HfSi2Ge3 (I-4m2)

HfSi2Ge3 was modelled from SnSi2Ge3 (I-4m2; itself made from SiGe by substitution) by replacing Sn by Hf.

Method
GPAW relaxed the cell in PBE, with GPAW's PBE PAW data sets, plane waves to 550 eV, Gaussian smearing of 0.1 eV. A copy was also relaxed with the machine-learned potential PET-MAD-S 1.6.

Computing times, on virtual CPUs of a shared server
Method | k-points | One run
PBE (GPAW) | 11×11×11 | 3.2 min on 8 CPUs
PET-MAD-S 1.6 | n/a | under 1 s on 1 CPU
One run is the wall time to compute the 6-atom cell from scratch, at fixed geometry with those k-points, plus any analysis of its bands, orbitals and charges, which differs between methods.

A machine-learned potential finds that this structure, once disturbed, distorts and gains at least 188 meV per atom. The density of states is a broadened average over interpolated bands, and can be 20% or more from the value at the Fermi level itself.

Structure
The crystal is tetragonal (I-4m2). Its primitive cell in fractional coordinates:
a, b, c = 9.403, 9.403, 9.403 Å; α, β, γ = 155.13°, 155.13°, 35.46°
Si 0.8277 0.8277 0
Si 0.1723 0.1723 0
Ge 0.25 0.75 0.5
Ge 0.596 0.096 0.5
Ge 0.904 0.404 0.5
Hf 0.5 0.5 0

Properties
Formation energy (eV/atom): PBE gives 0.279, PET-MAD-S 1.6 gives 0.253
Volume per atom (Å³): PBE gives 24.47, PET-MAD-S 1.6 gives 23.70
Density of states at E_F (states/eV per atom): PBE gives 0.25

It has no band gap in PBE, and the states at the Fermi level are mainly Hf d and Ge p.

Stability
At 0 K, PET-MAD-S 1.6 finds it unstable against strain. In PBE it is unstable against its elements.